Sc4P3Cl3 (Cm)

The starting structure is that of Sc2Te3 (Immm), with Te replaced by equal parts of P and Cl in one ordered arrangement.

Method
Structure relaxed by PBE+D3(BJ) in the program VASP. Also run on that structure: r2SCAN+rVV10 (VASP).

Computing times, on virtual CPUs of a shared server
Method | k-points | One run
PBE+D3(BJ) (VASP) | 9×9×9 | 5.2 min on 8 CPUs
r2SCAN+rVV10 (VASP) | 9×9×9 | 7.1 min on 16 CPUs
One run is the wall time to compute the 10-atom cell from scratch, at fixed geometry with those k-points, plus any analysis of its bands, orbitals and charges, which differs between methods.

A machine-learned potential finds that this structure, once disturbed, distorts and gains at least 77 meV per atom. The formation energy's elemental references include orthorhombic P.

Properties
Band gap (eV): PBE+D3(BJ) gives 0.10, r2SCAN+rVV10 gives 0.26
Formation energy (eV/atom): PBE+D3(BJ) gives −1.522
Volume per atom (Å³): PBE+D3(BJ) gives 20.93

The PBE+D3(BJ) gap is so narrow that the bands may be crossed or inverted.

Structure
data_Sc4P3Cl3
_symmetry_space_group_name_H-M 'Cm'
_symmetry_Int_Tables_number 8
_cell_length_a 13.049
_cell_length_b 3.685
_cell_length_c 10.654
_cell_angle_alpha 90
_cell_angle_beta 125.2
_cell_angle_gamma 90
loop_
_atom_site_label
_atom_site_fract_x
_atom_site_fract_y
_atom_site_fract_z
P1 0.6403 0 0.5321
P2 0.0212 0 0.214
P3 0.3659 0 0.4761
Cl1 0.9873 0 0.82
Cl2 0.2612 0 0.8724
Cl3 0.7276 0 0.115
Sc1 0.3012 0 0.6586
Sc2 0.5911 0 0.7217
Sc3 0.4141 0 0.2674
Sc4 0.6902 0 0.3228